Crystal record: Ag12AuSb3 (Fmm2)

This crystal was built from Ag3In (Pmmn) by replacing 25% of the In by Au in an ordered pattern, then replacing In by Sb.

The geometry is from r2SCAN (our DFT code, 500 eV cutoff) under symmetry constraints. Values from the hybrid HSE06 (our DFT code), PBEsol (our DFT code) and the machine-learned potential PET-MAD-S 1.6 follow a separate relaxation.

Computing times, on virtual CPUs of a shared AMD EPYC server
Method | k-points | One run
r2SCAN (our DFT code) | 6×6×6 | 2.6 min on 2 CPUs
r2SCAN (VASP) | 6×6×6 | not given
PBEsol (our DFT code) | 6×6×6 | 2.1 min on 2 CPUs
r2SCAN (our DFT code, second run) | 6×6×6 | 2.1 min on 2 CPUs
HSE06 (our DFT code) | 6×6×6 | 2.5 min on 16 CPUs
PET-MAD-S 1.6 | n/a | under 1 s on 1 CPU
One run is the wall time to compute the 16-atom cell from scratch, at fixed geometry with those k-points, plus any analysis of its bands, orbitals and charges, which differs between methods.

HSE06 tends to make a metal's bands too wide and its moments too large, so a GGA is often nearer to measurement. The density of states is a broadened average over interpolated bands, and can be 20% or more from the value at the Fermi level itself. A review of the runs doubts the density of states, as the average over energy may be far from the value at the Fermi level itself, and can even change the other way.

The crystal is orthorhombic (Fmm2). Its primitive cell in fractional coordinates:
a, b, c = 7.084, 7.084, 7.721 Å; α, β, γ = 64.82°, 115.18°, 85.83°
Ag 0.4163 0.4089 0.5075
Ag 0.9089 0.9163 0.4925
Ag 0.5904 0.5789 0
Ag 0.0789 0.0904 0
Ag 0.3022 0.0431 0.7591
Ag 0.7889 0.541 0.748
Ag 0.7052 0.9595 0.7547
Ag 0.2142 0.4505 0.7547
Ag 0.041 0.2889 0.252
Ag 0.5431 0.8022 0.2409
Ag 0.4595 0.2052 0.2453
Ag 0.9505 0.7142 0.2453
Au 0.6687 0.1687 0
Sb 0.1608 0.6608 0
Sb 0.3357 0.8357 0.5
Sb 0.8357 0.3357 0.5

At 0 K, PET-MAD-S 1.6 finds no imaginary vibration at the zone centre.

Property | r2SCAN | HSE06 | PBEsol | PET-MAD-S 1.6
Formation energy (eV/atom) | 0.017 | −0.025 | −0.003 | 0.029
Volume per atom (Å³) | 18.86 | 19.07 | 18.10 | 18.86
Bulk modulus (GPa) | n/a | n/a | n/a | 87
Density of states within 0.4 eV of E_F (states/eV per atom) | 0.24 | 0.21 | 0.25 | n/a

It has no band gap in r2SCAN. It has none in HSE06 either.